Relaxed structures: Hf3TiO8

In Hf3TiO8, every Ti atom was replaced by V, Ge or Sn. Each began in the structure of Hf3TiO8, and the atoms and the lattice relaxed within its symmetry.

Hf3SnO8 (Immm), held on the lattice of Hf3TiO8, relaxed in PBEsol (VASP):
{"group": "Immm", "cell": {"a": 6.276, "b": 6.727, "c": 6.73}, "sites": [["Hf", "2c", 0, 0, 0.5], ["Hf", "4e", 0.2487, 0.5, 0.5], ["O", "4g", 0, 0.1963, 0], ["O", "4h", 0, 0.3039, 0.5], ["O", "8m", 0.2491, 0.5, 0.1966], ["Sn", "2d", 0, 0.5, 0]]}
